Relaxed structures: Ga2Al3As4Sb

In Ga2Al3As4Sb, every Sb atom was replaced by N, P or Bi. Each began in the structure of Ga2Al3As4Sb, and the atoms and the lattice relaxed within its symmetry.

Ga2Al3As4Sb (R3m), relaxed in r2SCAN:
{"group": "R3m", "cell": {"a": 4.082, "c": 50.091}, "sites": [["Al", "3a", 0, 0, 0.4036], ["Al", "3a", 0, 0, 0.5982], ["Al", "3a", 0, 0, 0.9963], ["As", "3a", 0, 0, 0.1509], ["As", "3a", 0, 0, 0.5491], ["As", "3a", 0, 0, 0.7526], ["As", "3a", 0, 0, 0.9472], ["Ga", "3a", 0, 0, 0.1999], ["Ga", "3a", 0, 0, 0.8017], ["Sb", "3a", 0, 0, 0.3506]]}

Ga2Al3As4N (R3m), unstable to distortion according to a learned potential, relaxed in PBEsol:
{"group": "R3m", "cell": {"a": 3.843, "c": 47.126}, "sites": [["Al", "3a", 0, 0, 0.3959], ["Al", "3a", 0, 0, 0.6092], ["Al", "3a", 0, 0, 0.9918], ["As", "3a", 0, 0, 0.0435], ["As", "3a", 0, 0, 0.2559], ["As", "3a", 0, 0, 0.4479], ["As", "3a", 0, 0, 0.852], ["Ga", "3a", 0, 0, 0.2043], ["Ga", "3a", 0, 0, 0.8004], ["N", "3a", 0, 0, 0.6491]]}

Ga2Al3As4P (R3m), relaxed in r2SCAN:
{"group": "R3m", "cell": {"a": 3.983, "c": 48.773}, "sites": [["Al", "3a", 0, 0, 0.3993], ["Al", "3a", 0, 0, 0.6013], ["Al", "3a", 0, 0, 0.9985], ["As", "3a", 0, 0, 0.049], ["As", "3a", 0, 0, 0.251], ["As", "3a", 0, 0, 0.4497], ["As", "3a", 0, 0, 0.8504], ["Ga", "3a", 0, 0, 0.2006], ["Ga", "3a", 0, 0, 0.8001], ["P", "3a", 0, 0, 0.65]]}

Ga2Al3As4P (R3m), relaxed in PBEsol:
{"group": "R3m", "cell": {"a": 3.979, "c": 48.716}, "sites": [["Al", "3a", 0, 0, 0.3993], ["Al", "3a", 0, 0, 0.6013], ["Al", "3a", 0, 0, 0.9985], ["As", "3a", 0, 0, 0.0489], ["As", "3a", 0, 0, 0.251], ["As", "3a", 0, 0, 0.4497], ["As", "3a", 0, 0, 0.8504], ["Ga", "3a", 0, 0, 0.2006], ["Ga", "3a", 0, 0, 0.8002], ["P", "3a", 0, 0, 0.6501]]}

Ga2Al3As4Bi (R3m), relaxed in r2SCAN:
{"group": "R3m", "cell": {"a": 4.104, "c": 50.475}, "sites": [["Al", "3a", 0, 0, 0.0052], ["Al", "3a", 0, 0, 0.4025], ["Al", "3a", 0, 0, 0.595], ["As", "3a", 0, 0, 0.0538], ["As", "3a", 0, 0, 0.2465], ["As", "3a", 0, 0, 0.4512], ["As", "3a", 0, 0, 0.8489], ["Bi", "3a", 0, 0, 0.6491], ["Ga", "3a", 0, 0, 0.1975], ["Ga", "3a", 0, 0, 0.8002]]}

Ga2Al3As4Bi (R3m), relaxed in PBEsol:
{"group": "R3m", "cell": {"a": 4.098, "c": 50.436}, "sites": [["Al", "3a", 0, 0, 0.0055], ["Al", "3a", 0, 0, 0.4028], ["Al", "3a", 0, 0, 0.5948], ["As", "3a", 0, 0, 0.0541], ["As", "3a", 0, 0, 0.2463], ["As", "3a", 0, 0, 0.4515], ["As", "3a", 0, 0, 0.8488], ["Bi", "3a", 0, 0, 0.6489], ["Ga", "3a", 0, 0, 0.1973], ["Ga", "3a", 0, 0, 0.8002]]}
